Relaxed structures: Sc2InHf2N5

One point defect at a time was put into Sc2InHf2N5: N vacancy (next to 3 Hf and 3 In); N vacancy (next to 3 Hf and 3 Sc); O interstitial. The perfect cell has 30 atoms. Its lattice was held, and the atoms relaxed.

Sc2InHf2N5 (C2/m), relaxed in PBEsol:
{"group": "C2/m", "cell": {"a": 5.519, "b": 3.186, "c": 13.317, "beta": 97.94}, "sites": [["Hf", "4i", 0.0967, 0.5, 0.79], ["In", "2a", 0, 0, 0], ["N", "2d", 0, 0.5, 0.5], ["N", "4i", 0.1006, 0, 0.3019], ["N", "4i", 0.2024, 0.5, 0.1075], ["Sc", "4i", 0.1984, 0, 0.5953]]}

Sc2InHf2N5 (started in C2/m), relaxed in r2SCAN:
{"group": "R-3m", "cell": {"a": 3.205, "c": 39.716}, "sites": [["Hf", "6c", 0, 0, 0.4031], ["In", "3a", 0, 0, 0], ["N", "3b", 0, 0, 0.5], ["N", "6c", 0, 0, 0.1002], ["N", "6c", 0, 0, 0.298], ["Sc", "6c", 0, 0, 0.1985]]}

A neutral N vacancy (next to 3 Hf and 3 In) in Sc2InHf2N5 (C2/m), 30-atom cell, relaxed in PBEsol:
29
Lattice="0 -5.5188 0 -4.7794 2.7594 0 1.5931 -0.9198 -13.189" pbc="T T T"
N -1.594 -2.752 -11.475
N -3.193 -0.004 -11.475
N 0.004 -0.003 -11.469
Hf -3.188 -1.839 -10.37
Hf -0.001 -1.838 -10.37
Hf -1.595 0.921 -10.373
N 0.002 -3.676 -9.102
N -1.595 -0.923 -9.102
N -3.192 1.843 -9.103
Sc -1.597 -2.759 -7.811
Sc -3.188 0.003 -7.811
Sc -0.001 0.001 -7.81
N -3.189 -1.847 -6.597
N 0.005 -1.833 -6.597
N -1.603 0.926 -6.597
Sc -0.003 -3.677 -5.383
Sc -1.597 -0.918 -5.383
Sc -3.19 1.842 -5.348
N -1.567 -2.741 -4.083
N -3.189 -0.032 -4.083
N -0.034 0.02 -4.083
Hf -0.053 -1.864 -2.839
Hf -3.192 -1.782 -2.839
Hf -1.55 0.895 -2.835
N -0.002 -3.672 -1.788
N -1.6 -0.921 -1.788
In -1.637 -2.809 -0.034
In -3.165 0.063 -0.034
In -4.684 2.704 -0.046

A neutral N vacancy (next to 3 Hf and 3 Sc) in Sc2InHf2N5 (C2/m), 30-atom cell, relaxed in PBEsol:
29
Lattice="0 -5.5188 0 -4.7794 2.7594 0 1.5931 -0.9198 -13.189" pbc="T T T"
In -3.186 -3.678 -13.169
In -0.001 -3.68 -13.169
N -1.594 -2.751 -11.752
N -3.179 -0.004 -11.756
N -0.008 -0.003 -11.752
Hf -3.185 -1.833 -10.413
Hf 0.003 -1.841 -10.413
Hf -1.598 0.915 -10.413
N -3.187 -3.677 -9.204
N -0.002 -3.68 -9.204
N -1.592 -0.921 -9.202
Sc -1.593 -2.76 -7.88
Sc 0 0 -7.88
Sc -3.186 0 -7.838
N -3.186 -1.832 -6.583
N 0.008 -1.844 -6.581
N -1.6 0.916 -6.583
Sc -0.072 -3.721 -5.372
Sc -3.186 -3.596 -5.372
Sc -1.521 -0.961 -5.372
N 0.001 -5.518 -4.002
N -1.593 -2.76 -4.002
Hf -1.541 -4.569 -2.754
Hf -3.186 -1.9 -2.754
Hf -0.052 -1.809 -2.754
N -3.187 -3.66 -1.412
N -0.017 -3.689 -1.412
N -1.576 -0.93 -1.413
In -3.186 0 -0.034

A neutral N vacancy (next to 3 Hf and 3 Sc) in Sc2InHf2N5 (C2/m), 30-atom cell, relaxed in r2SCAN:
29
Lattice="0 -5.5505 0 -4.8068 2.7752 0 1.6023 -0.9251 -13.2386" pbc="T T T"
In -3.205 -3.699 -13.224
In -0.001 -3.701 -13.224
N -1.603 -2.766 -11.813
N -3.196 -0.005 -11.818
N -0.008 -0.004 -11.813
Hf 0.004 -1.852 -10.466
Hf -3.203 -1.842 -10.466
Hf -1.608 0.919 -10.466
N -3.205 -3.697 -9.261
N -0.003 -3.701 -9.261
N -1.6 -0.926 -9.258
Sc -1.602 -2.775 -7.91
Sc -3.204 0 -7.867
Sc 0 0 -7.91
N 0.009 -1.855 -6.61
N -3.205 -1.841 -6.611
N -1.61 0.921 -6.611
Sc -0.071 -3.742 -5.382
Sc -3.204 -3.618 -5.382
Sc -1.531 -0.966 -5.381
N -1.602 -2.776 -3.998
N 0.001 0 -3.998
Hf -1.557 -4.599 -2.76
Hf -3.205 -1.903 -2.76
Hf -0.046 -1.824 -2.759
N -3.205 -3.677 -1.383
N -0.02 -3.712 -1.383
N -1.582 -0.937 -1.384
In -3.204 0 -0.039

A neutral O interstitial in Sc2InHf2N5 (C2/m), 30-atom cell, relaxed in PBEsol:
31
Lattice="0 -5.5188 0 -4.7794 2.7594 0 1.5931 -0.9198 -13.189" pbc="T T T"
N -1.595 -2.759 -11.747
N -3.187 0.001 -11.747
N 0 0 -11.366
Hf -3.215 -1.856 -10.355
Hf 0 -1.806 -10.355
Hf -1.564 0.903 -10.352
N -0.001 -3.68 -9.151
N -1.593 -0.918 -9.151
N -3.189 1.841 -9.152
Sc -1.593 -2.759 -7.83
Sc -3.186 -0.001 -7.83
Sc 0 0 -7.807
N -3.184 -1.838 -6.594
N 0 -1.842 -6.594
N -1.596 0.921 -6.589
Sc -0.008 -3.683 -5.38
Sc -1.594 -0.911 -5.38
Sc -3.18 1.836 -5.379
N -1.593 -2.813 -4.042
N -3.14 0.027 -4.042
N -0.043 0.025 -4.045
Hf -3.186 -1.839 -2.862
Hf 0 -1.84 -2.862
Hf -1.593 0.92 -2.663
N -1.592 -1.159 -1.645
N -4.572 -0.801 -1.645
N -3.393 1.959 -1.645
O -1.592 0.919 -0.528
In -1.593 -2.627 -0.007
In -3.301 -0.066 -0.007
In -4.664 2.693 -0.007

A neutral O interstitial in Sc2InHf2N5 (C2/m), 30-atom cell, relaxed in r2SCAN:
31
Lattice="0 -5.5505 0 -4.8068 2.7752 0 1.6023 -0.9251 -13.2386" pbc="T T T"
N -1.603 -2.775 -11.825
N -3.205 0.001 -11.825
N 0 0 -11.418
Hf -3.236 -1.869 -10.404
Hf 0 -1.814 -10.404
Hf -1.57 0.907 -10.401
N -0.001 -3.703 -9.204
N -1.601 -0.923 -9.204
N -3.207 1.852 -9.204
Sc -1.602 -2.775 -7.864
Sc -3.204 -0.001 -7.864
Sc 0 0 -7.841
N 0 -1.853 -6.614
N -3.202 -1.849 -6.614
N -1.605 0.927 -6.612
Sc -0.008 -3.705 -5.397
Sc -1.603 -0.916 -5.397
Sc -3.198 1.846 -5.397
N -1.602 -2.834 -4.035
N -3.153 0.029 -4.035
N -0.048 0.028 -4.039
Hf 0 -1.85 -2.848
Hf -3.204 -1.85 -2.848
Hf -1.602 0.925 -2.675
N -1.602 -1.187 -1.632
N -4.58 -0.794 -1.632
N -3.432 1.981 -1.633
O -1.602 0.925 -0.548
In -1.603 -2.661 -0.007
In -3.304 -0.057 -0.007
In -4.708 2.718 -0.007
